Relaxed structures from a DFT study of interstitial H in Si (Fd-3m)

They can include metastable forms, forms that only their symmetry keeps from distorting, and reference structures, such as a clean host or a free molecule. Many lattices were held, and may come from another functional.

A supercell with the defect (1 H and 64 Si atoms, charge -1), relaxed in r2SCAN:
65
Lattice="0 0 10.8796 0 -10.8796 0 10.8796 0 0" pbc="T T T"
Si 0.74 -10.226 0.652
Si 6.129 -10.193 0.686
Si 3.401 -7.469 0.685
Si 8.813 -7.42 0.652
Si 0.691 -4.759 0.685
Si 6.113 -4.754 0.677
Si 3.406 -2.047 0.677
Si 8.846 -2.031 0.686
H 9.028 -10.012 0.867
Si 10.012 -9.028 1.851
Si 4.758 -8.84 2.039
Si 7.476 -6.095 2.043
Si 4.747 -3.413 2.04
Si 10.199 -3.402 2.039
Si 2.065 -0.685 2.043
Si 7.486 -0.674 2.045
Si 2.007 -6.153 2.056
Si 0.588 -7.572 3.307
Si 3.401 -10.194 3.41
Si 6.125 -7.48 3.399
Si 3.382 -4.778 3.388
Si 8.845 -4.759 3.41
Si 0.68 -2.035 3.399
Si 6.113 -2.047 3.386
Si 8.813 -10.226 3.458
Si 2.007 -8.823 4.726
Si 10.217 -6.153 4.726
Si 7.476 -8.836 4.784
Si 4.753 -6.123 4.756
Si 2.037 -3.407 4.756
Si 7.475 -3.398 4.758
Si 4.762 -0.685 4.758
Si 10.203 -0.684 4.784
Si 0.691 -10.194 6.12
Si 6.113 -10.202 6.125
Si 3.382 -7.491 6.101
Si 8.845 -7.469 6.12
Si 0.669 -4.778 6.101
Si 6.118 -4.762 6.117
Si 3.398 -2.042 6.117
Si 8.838 -2.047 6.125
Si 4.747 -8.839 7.466
Si 10.199 -8.84 7.477
Si 2.037 -6.123 7.472
Si 7.475 -6.121 7.481
Si 4.762 -3.398 7.481
Si 10.201 -3.413 7.466
Si 2.039 -0.685 7.481
Si 7.488 -0.672 7.483
Si 3.407 -10.202 8.832
Si 8.846 -10.193 8.848
Si 0.68 -7.48 8.844
Si 6.113 -7.493 8.832
Si 3.398 -4.762 8.837
Si 8.838 -4.754 8.832
Si 0.667 -2.047 8.832
Si 6.125 -2.035 8.844
Si 2.065 -8.836 10.194
Si 7.487 -8.834 10.206
Si 4.762 -6.121 10.194
Si 10.203 -6.095 10.194
Si 2.039 -3.398 10.194
Si 7.488 -3.395 10.206
Si 4.765 -0.672 10.206
Si 10.206 -0.673 10.206

A supercell with the defect (1 H and 216 Si atoms, charge -1), relaxed in r2SCAN:
217
Lattice="0 0 16.3194 0 -16.3194 0 16.3194 0 0" pbc="T T T"
Si 0.734 -15.664 0.656
Si 6.12 -15.638 0.682
Si 11.572 -15.634 0.686
Si 3.399 -12.909 0.687
Si 8.843 -12.918 0.681
Si 14.259 -12.856 0.652
Si 0.692 -10.198 0.687
Si 6.122 -10.197 0.681
Si 11.55 -10.194 0.68
Si 3.404 -7.478 0.681
Si 8.838 -7.475 0.68
Si 14.281 -7.48 0.681
Si 0.682 -4.758 0.682
Si 6.124 -4.761 0.68
Si 11.561 -4.757 0.681
Si 3.405 -2.047 0.682
Si 8.844 -2.039 0.682
Si 14.287 -2.03 0.687
H 14.43 -15.427 0.893
Si 15.453 -14.459 1.861
Si 4.756 -14.278 2.041
Si 10.201 -14.281 2.039
Si 7.48 -11.559 2.04
Si 12.915 -11.535 2.042
Si 4.754 -8.845 2.043
Si 10.195 -8.834 2.039
Si 15.64 -8.842 2.041
Si 2.04 -6.119 2.041
Si 7.476 -6.122 2.042
Si 12.921 -6.118 2.041
Si 4.764 -3.403 2.04
Si 10.195 -3.404 2.046
Si 15.638 -3.398 2.042
Si 2.061 -0.681 2.046
Si 7.481 -0.679 2.042
Si 12.932 -0.668 2.046
Si 2.011 -11.587 2.059
Si 0.601 -13.009 3.31
Si 3.399 -15.633 3.411
Si 8.843 -15.639 3.402
Si 6.119 -12.92 3.4
Si 11.568 -12.922 3.398
Si 3.387 -10.213 3.389
Si 8.842 -10.201 3.4
Si 14.287 -10.202 3.409
Si 0.681 -7.481 3.4
Si 6.117 -7.484 3.398
Si 11.562 -7.481 3.4
Si 3.4 -4.759 3.401
Si 8.837 -4.764 3.4
Si 14.281 -4.758 3.403
Si 0.679 -2.033 3.402
Si 6.12 -2.039 3.401
Si 11.561 -2.043 3.389
Si 14.259 -15.668 3.464
Si 2.011 -14.26 4.733
Si 15.66 -11.593 4.727
Si 7.48 -14.28 4.761
Si 12.915 -14.277 4.785
Si 4.751 -11.562 4.758
Si 10.205 -11.562 4.758
Si 2.037 -8.848 4.758
Si 7.478 -8.842 4.76
Si 12.925 -8.839 4.762
Si 4.758 -6.122 4.76
Si 10.2 -6.121 4.761
Si 15.64 -6.119 4.761
Si 2.038 -3.396 4.76
Si 7.479 -3.4 4.761
Si 12.914 -3.399 4.76
Si 4.761 -0.676 4.763
Si 10.202 -0.686 4.758
Si 15.645 -0.686 4.791
Si 0.692 -15.633 6.122
Si 6.122 -15.639 6.123
Si 11.55 -15.64 6.126
Si 3.387 -12.93 6.107
Si 8.841 -12.919 6.119
Si 14.287 -12.911 6.117
Si 0.669 -10.217 6.103
Si 6.115 -10.204 6.116
Si 11.563 -10.2 6.12
Si 3.397 -7.485 6.117
Si 8.84 -7.482 6.119
Si 14.281 -7.479 6.123
Si 0.681 -4.759 6.12
Si 6.119 -4.761 6.12
Si 11.561 -4.761 6.121
Si 14.28 -2.051 6.129
Si 3.401 -2.038 6.121
Si 8.84 -2.039 6.12
Si 4.754 -14.277 7.475
Si 10.195 -14.281 7.486
Si 15.64 -14.279 7.478
Si 2.037 -11.562 7.471
Si 7.478 -11.56 7.478
Si 12.925 -11.558 7.481
Si 4.759 -8.841 7.479
Si 10.201 -8.84 7.48
Si 15.642 -8.847 7.472
Si 2.04 -6.122 7.479
Si 7.48 -6.12 7.48
Si 12.92 -6.119 7.482
Si 4.76 -3.4 7.48
Si 10.2 -3.399 7.48
Si 15.638 -3.406 7.487
Si 2.043 -0.676 7.483
Si 7.481 -0.68 7.482
Si 12.919 -0.68 7.481
Si 3.404 -15.639 8.842
Si 8.838 -15.64 8.845
Si 14.281 -15.638 8.84
Si 0.681 -12.92 8.839
Si 6.117 -12.922 8.836
Si 11.562 -12.92 8.839
Si 3.397 -10.203 8.835
Si 8.84 -10.201 8.838
Si 14.281 -10.197 8.841
Si 0.679 -7.485 8.835
Si 6.119 -7.481 8.839
Si 11.56 -7.48 8.84
Si 3.4 -4.761 8.839
Si 8.841 -4.76 8.84
Si 14.28 -4.762 8.845
Si 0.681 -2.039 8.84
Si 6.121 -2.04 8.841
Si 11.56 -2.04 8.841
Si 2.04 -14.279 10.2
Si 7.476 -14.277 10.198
Si 12.921 -14.278 10.202
Si 4.758 -11.56 10.198
Si 10.2 -11.559 10.199
Si 15.64 -11.559 10.2
Si 2.04 -8.841 10.198
Si 7.48 -8.84 10.2
Si 12.92 -8.837 10.201
Si 4.76 -6.12 10.2
Si 10.201 -6.118 10.202
Si 15.641 -6.124 10.196
Si 2.04 -3.399 10.2
Si 7.481 -3.399 10.202
Si 12.921 -3.398 10.203
Si 4.762 -0.679 10.202
Si 10.201 -0.678 10.203
Si 15.64 -0.678 10.202
Si 0.682 -15.638 11.562
Si 6.124 -15.639 11.559
Si 11.561 -15.638 11.563
Si 3.4 -12.919 11.56
Si 8.837 -12.92 11.556
Si 14.281 -12.917 11.562
Si 0.681 -10.2 11.56
Si 6.119 -10.2 11.559
Si 11.561 -10.199 11.559
Si 3.4 -7.481 11.559
Si 8.841 -7.48 11.56
Si 14.28 -7.475 11.557
Si 0.68 -4.764 11.555
Si 6.12 -4.759 11.561
Si 11.56 -4.757 11.562
Si 3.401 -2.038 11.56
Si 8.842 -2.039 11.563
Si 14.28 -2.038 11.564
Si 4.764 -14.279 12.917
Si 10.195 -14.274 12.916
Si 15.638 -14.278 12.922
Si 2.038 -11.56 12.924
Si 7.479 -11.559 12.92
Si 12.914 -11.56 12.921
Si 4.76 -8.839 12.92
Si 10.2 -8.84 12.921
Si 15.638 -8.833 12.914
Si 2.04 -6.12 12.92
Si 7.481 -6.118 12.921
Si 12.921 -6.117 12.922
Si 4.759 -3.399 12.921
Si 10.205 -3.394 12.926
Si 15.642 -3.404 12.916
Si 2.038 -0.683 12.922
Si 7.482 -0.678 12.923
Si 12.927 -0.67 12.926
Si 3.405 -15.638 14.273
Si 8.844 -15.638 14.281
Si 14.287 -15.633 14.29
Si 0.679 -12.918 14.287
Si 6.12 -12.919 14.281
Si 11.561 -12.931 14.277
Si 3.401 -10.199 14.282
Si 8.84 -10.2 14.281
Si 14.28 -10.191 14.269
Si 0.681 -7.48 14.281
Si 6.121 -7.479 14.28
Si 11.56 -7.478 14.28
Si 3.401 -4.76 14.282
Si 8.842 -4.757 14.281
Si 14.28 -4.756 14.282
Si 0.672 -2.042 14.278
Si 6.121 -2.039 14.281
Si 11.566 -2.033 14.287
Si 2.061 -14.274 15.638
Si 7.481 -14.278 15.641
Si 4.761 -11.557 15.644
Si 10.202 -11.562 15.634
Si 15.645 -11.529 15.634
Si 2.043 -8.837 15.644
Si 7.481 -8.837 15.64
Si 12.919 -8.839 15.64
Si 4.762 -6.118 15.641
Si 10.201 -6.117 15.642
Si 15.64 -6.117 15.641
Si 2.038 -3.398 15.637
Si 7.482 -3.397 15.642
Si 12.927 -3.394 15.65
Si 4.759 -0.679 15.641
Si 10.204 -0.671 15.649
Si 15.648 -0.674 15.646
Si 12.932 -14.274 15.652

A supercell with the defect (1 H and 64 Si atoms, charge -1), relaxed in HSE06 with r2SCAN's correction to the forces for the k-mesh:
65
Lattice="0 0 10.8634 0 -10.8634 0 10.8634 0 0" pbc="T T T"
Si 0.742 -10.209 0.655
Si 6.124 -10.175 0.688
Si 3.401 -7.454 0.687
Si 8.804 -7.407 0.655
Si 0.696 -4.749 0.687
Si 6.109 -4.744 0.679
Si 3.405 -2.041 0.679
Si 8.838 -2.025 0.688
H 8.996 -10.015 0.848
Si 9.993 -9.016 1.847
Si 4.753 -8.823 2.041
Si 7.467 -6.081 2.046
Si 4.742 -3.404 2.042
Si 10.186 -3.393 2.041
Si 2.064 -0.679 2.046
Si 7.48 -0.665 2.045
Si 2.004 -6.141 2.06
Si 0.585 -7.565 3.298
Si 3.401 -10.176 3.41
Si 6.12 -7.466 3.397
Si 3.38 -4.769 3.387
Si 8.837 -4.749 3.41
Si 0.683 -2.03 3.397
Si 6.109 -2.04 3.382
Si 8.804 -10.209 3.456
Si 2.004 -8.803 4.722
Si 10.206 -6.141 4.722
Si 7.467 -8.818 4.782
Si 4.749 -6.109 4.754
Si 2.036 -3.397 4.754
Si 7.465 -3.387 4.756
Si 4.758 -0.68 4.756
Si 10.191 -0.679 4.782
Si 0.696 -10.176 6.114
Si 6.109 -10.184 6.119
Si 3.38 -7.477 6.094
Si 8.837 -7.454 6.114
Si 0.673 -4.769 6.094
Si 6.114 -4.752 6.112
Si 3.398 -2.036 6.112
Si 8.829 -2.041 6.119
Si 4.742 -8.821 7.46
Si 10.186 -8.823 7.47
Si 2.036 -6.109 7.467
Si 7.465 -6.108 7.476
Si 4.757 -3.388 7.475
Si 10.188 -3.404 7.46
Si 2.038 -0.68 7.476
Si 7.479 -0.667 7.478
Si 3.405 -10.184 8.822
Si 8.838 -10.175 8.838
Si 0.683 -7.466 8.833
Si 6.109 -7.482 8.823
Si 3.398 -4.752 8.828
Si 8.829 -4.744 8.822
Si 0.668 -2.04 8.823
Si 6.12 -2.029 8.834
Si 2.064 -8.818 10.184
Si 7.48 -8.818 10.198
Si 4.758 -6.108 10.183
Si 10.191 -6.081 10.184
Si 2.038 -3.387 10.183
Si 7.479 -3.386 10.197
Si 4.76 -0.667 10.197
Si 10.191 -0.665 10.198

A supercell with the defect (1 H and 64 Si atoms, charge -1), relaxed in PBEsol with r2SCAN's correction to the forces for the k-mesh:
65
Lattice="0 0 10.8716 0 -10.8716 0 10.8716 0 0" pbc="T T T"
Si 0.742 -10.213 0.658
Si 6.125 -10.184 0.688
Si 3.404 -7.458 0.687
Si 8.814 -7.414 0.658
Si 0.697 -4.752 0.687
Si 6.112 -4.749 0.678
Si 3.407 -2.043 0.678
Si 8.843 -2.03 0.688
H 8.991 -10.034 0.838
Si 10.023 -9.001 1.871
Si 4.754 -8.83 2.042
Si 7.472 -6.086 2.048
Si 4.745 -3.406 2.044
Si 10.193 -3.398 2.042
Si 2.066 -0.68 2.048
Si 7.492 -0.66 2.039
Si 2.007 -6.145 2.06
Si 0.587 -7.569 3.303
Si 3.404 -10.184 3.413
Si 6.123 -7.473 3.399
Si 3.383 -4.773 3.389
Si 8.843 -4.752 3.413
Si 0.682 -2.032 3.399
Si 6.117 -2.038 3.379
Si 8.814 -10.213 3.458
Si 2.007 -8.812 4.726
Si 10.212 -6.145 4.726
Si 7.472 -8.823 4.786
Si 4.752 -6.114 4.758
Si 2.038 -3.399 4.758
Si 7.469 -3.389 4.758
Si 4.763 -0.683 4.758
Si 10.2 -0.68 4.786
Si 0.697 -10.184 6.12
Si 6.112 -10.193 6.123
Si 3.383 -7.482 6.099
Si 8.843 -7.458 6.12
Si 0.673 -4.773 6.099
Si 6.118 -4.755 6.116
Si 3.4 -2.037 6.116
Si 8.834 -2.043 6.123
Si 4.745 -8.828 7.465
Si 10.193 -8.83 7.474
Si 2.038 -6.114 7.472
Si 7.469 -6.114 7.482
Si 4.761 -3.391 7.48
Si 10.195 -3.406 7.465
Si 2.038 -0.683 7.482
Si 7.484 -0.668 7.481
Si 3.407 -10.193 8.828
Si 8.843 -10.184 8.842
Si 0.682 -7.473 8.84
Si 6.117 -7.492 8.833
Si 3.4 -4.755 8.834
Si 8.834 -4.749 8.828
Si 0.663 -2.038 8.833
Si 6.124 -2.031 8.841
Si 2.066 -8.823 10.192
Si 7.492 -8.832 10.212
Si 4.763 -6.114 10.189
Si 10.2 -6.086 10.192
Si 2.038 -3.389 10.189
Si 7.484 -3.39 10.204
Si 4.762 -0.668 10.204
Si 10.191 -0.66 10.212
